Relaxed structures: ZrW3TiC5

Biaxial strain was applied to ZrW3TiC5 in the (0001) plane. Positive strain is tensile. The atoms and the rest of the lattice relaxed, so that the only stress is the imposed one.

ZrW3TiC5 (R3m), unstable to distortion according to a learned potential, relaxed in PBEsol (VASP):
{"group": "R3m", "cell": {"a": 3.114, "c": 37.988}, "sites": [["C", "3a", 0, 0, 0.0998], ["C", "3a", 0, 0, 0.3041], ["C", "3a", 0, 0, 0.498], ["C", "3a", 0, 0, 0.7022], ["C", "3a", 0, 0, 0.8962], ["Ti", "3a", 0, 0, 0.1977], ["W", "3a", 0, 0, 0.0023], ["W", "3a", 0, 0, 0.4008], ["W", "3a", 0, 0, 0.7996], ["Zr", "3a", 0, 0, 0.5993]]}

ZrW3TiC5 (R3m), -2.4% biaxial strain in the (0001) plane, relaxed in PBEsol (VASP):
{"group": "R3m", "cell": {"a": 3.039, "c": 38.95}, "sites": [["C", "3a", 0, 0, 0.1004], ["C", "3a", 0, 0, 0.3032], ["C", "3a", 0, 0, 0.4989], ["C", "3a", 0, 0, 0.7016], ["C", "3a", 0, 0, 0.896], ["Ti", "3a", 0, 0, 0.1979], ["W", "3a", 0, 0, 0.0011], ["W", "3a", 0, 0, 0.4009], ["W", "3a", 0, 0, 0.8006], ["Zr", "3a", 0, 0, 0.5992]]}

ZrW3TiC5 (R3m), -1.2% biaxial strain in the (0001) plane, relaxed in PBEsol (VASP):
{"group": "R3m", "cell": {"a": 3.077, "c": 38.457}, "sites": [["C", "3a", 0, 0, 0.1001], ["C", "3a", 0, 0, 0.3037], ["C", "3a", 0, 0, 0.4984], ["C", "3a", 0, 0, 0.7019], ["C", "3a", 0, 0, 0.8961], ["Ti", "3a", 0, 0, 0.1979], ["W", "3a", 0, 0, 0.0018], ["W", "3a", 0, 0, 0.4009], ["W", "3a", 0, 0, 0.8], ["Zr", "3a", 0, 0, 0.5992]]}

ZrW3TiC5 (R3m), +1.2% biaxial strain in the (0001) plane, relaxed in PBEsol (VASP):
{"group": "R3m", "cell": {"a": 3.151, "c": 37.595}, "sites": [["C", "3a", 0, 0, 0.0997], ["C", "3a", 0, 0, 0.3043], ["C", "3a", 0, 0, 0.4978], ["C", "3a", 0, 0, 0.7023], ["C", "3a", 0, 0, 0.8963], ["Ti", "3a", 0, 0, 0.1975], ["W", "3a", 0, 0, 0.0027], ["W", "3a", 0, 0, 0.4006], ["W", "3a", 0, 0, 0.7995], ["Zr", "3a", 0, 0, 0.5994]]}

ZrW3TiC5 (R3m), +2.4% biaxial strain in the (0001) plane, relaxed in PBEsol (VASP):
{"group": "R3m", "cell": {"a": 3.189, "c": 37.218}, "sites": [["C", "3a", 0, 0, 0.0997], ["C", "3a", 0, 0, 0.3044], ["C", "3a", 0, 0, 0.4977], ["C", "3a", 0, 0, 0.7025], ["C", "3a", 0, 0, 0.8966], ["Ti", "3a", 0, 0, 0.1972], ["W", "3a", 0, 0, 0.0032], ["W", "3a", 0, 0, 0.3997], ["W", "3a", 0, 0, 0.7999], ["Zr", "3a", 0, 0, 0.5992]]}

ZrW3TiC5 (R3m), +2.4% biaxial strain in the (0001) plane, other dimensions held, relaxed in PBEsol (VASP):
{"group": "R3m", "cell": {"a": 3.189, "c": 37.987}, "sites": [["C", "3a", 0, 0, 0.0995], ["C", "3a", 0, 0, 0.3046], ["C", "3a", 0, 0, 0.4974], ["C", "3a", 0, 0, 0.7025], ["C", "3a", 0, 0, 0.8965], ["Ti", "3a", 0, 0, 0.1975], ["W", "3a", 0, 0, 0.0029], ["W", "3a", 0, 0, 0.4003], ["W", "3a", 0, 0, 0.7993], ["Zr", "3a", 0, 0, 0.5995]]}
